Computed properties of Ti2PtCo (P4/mmm)

Ti2PtCo was modelled from Ti2PtCu (P4/mmm; itself made from CuZr by substitution) by replacing Cu by Co.

Method
GPAW relaxed the cell in PBEsol, with GPAW's PBE PAW data sets, plane waves to 650 eV, Gaussian smearing of 0.1 eV. A copy was also relaxed with the machine-learned potential PET-OMat-S and RPBE (VASP).

Computing times, on virtual CPUs of a shared server
Method | k-points | One run
PBEsol (GPAW) | 11×11×6 | 71 s on 2 CPUs
RPBE (VASP) | 11×11×6 | not given
SCAN (VASP) | 11×11×6 | not given
PET-OMat-S | n/a | under 1 s on 1 CPU
One run is the wall time to compute the 4-atom cell from scratch, at fixed geometry with those k-points, plus any analysis of its bands, orbitals and charges, which differs between methods.

A machine-learned potential finds that this structure, once disturbed, distorts and gains at least 35 meV per atom. The density of states is a broadened average over interpolated bands, and can be 20% or more from the value at the Fermi level itself. In a related crystal, the mean Fermi velocity still moved on a denser k-mesh. The properties listed below are for a state with no moment on Co. The Fermi velocity is from interpolated bands, which at times puts it 10 to 20% too low.

Properties
Property | Method and value
Formation energy (eV/atom) | PBEsol gives −0.584, PET-OMat-S gives −0.589, RPBE gives −0.563
Volume per atom (Å³) | PBEsol gives 14.04, PET-OMat-S gives 14.60, RPBE gives 14.90
Density of states at E_F (states/eV per atom) | PBEsol gives 1.26, RPBE gives 1.36
Mean Fermi velocity (10⁵ m/s) | PBEsol gives 3.0, RPBE gives 2.9

It has no band gap in PBEsol, and the states at the Fermi level are mainly Ti d and Co d. The force field EAM has no result, as it relaxes the parent to another structure.

Stability
At 0 K, PET-OMat-S finds almost no stiffness against one strain.

Structure
data_Ti2PtCo
_symmetry_space_group_name_H-M 'P4/mmm'
_symmetry_Int_Tables_number 123
_cell_length_a 3.18
_cell_length_b 3.18
_cell_length_c 5.556
_cell_angle_alpha 90
_cell_angle_beta 90
_cell_angle_gamma 90
loop_
_atom_site_label
_atom_site_fract_x
_atom_site_fract_y
_atom_site_fract_z
Ti1 0.5 0.5 0.2354
Co1 0 0 0
Pt1 0 0 0.5